Relaxed structures: NiBi

Biaxial strain was applied to NiBi in the (11-20) plane. Positive strain is tensile. The atoms and the rest of the lattice relaxed, so that the only stress is the imposed one.

NiBi (P63/mmc), -1.6% biaxial strain in the (11-20) plane, relaxed in PBEsol (VASP):
{"group": "Cmcm", "cell": {"a": 4.177, "b": 6.997, "c": 5.086}, "sites": [["Bi", "4c", 0, 0.3362, 0.75], ["Ni", "4a", 0, 0, 0]]}

NiBi (P63/mmc), -0.8% biaxial strain in the (11-20) plane, relaxed in PBEsol (VASP):
{"group": "Cmcm", "cell": {"a": 4.141, "b": 7.054, "c": 5.128}, "sites": [["Bi", "4c", 0, 0.3348, 0.75], ["Ni", "4a", 0, 0, 0]]}

NiBi (P63/mmc), +0.8% biaxial strain in the (11-20) plane, relaxed in PBEsol (VASP):
{"group": "Cmcm", "cell": {"a": 4.069, "b": 7.168, "c": 5.21}, "sites": [["Bi", "4c", 0, 0.3318, 0.25], ["Ni", "4a", 0, 0, 0]]}

NiBi (P63/mmc), +1.6% biaxial strain in the (11-20) plane, relaxed in PBEsol (VASP):
{"group": "Cmcm", "cell": {"a": 4.034, "b": 7.224, "c": 5.252}, "sites": [["Bi", "4c", 0, 0.3304, 0.25], ["Ni", "4a", 0, 0, 0]]}

NiBi (P63/mmc), +1.6% biaxial strain in the (11-20) plane, other dimensions held, relaxed in PBEsol (VASP):
{"group": "Cmcm", "cell": {"a": 4.105, "b": 7.224, "c": 5.252}, "sites": [["Bi", "4c", 0, 0.332, 0.25], ["Ni", "4a", 0, 0, 0]]}
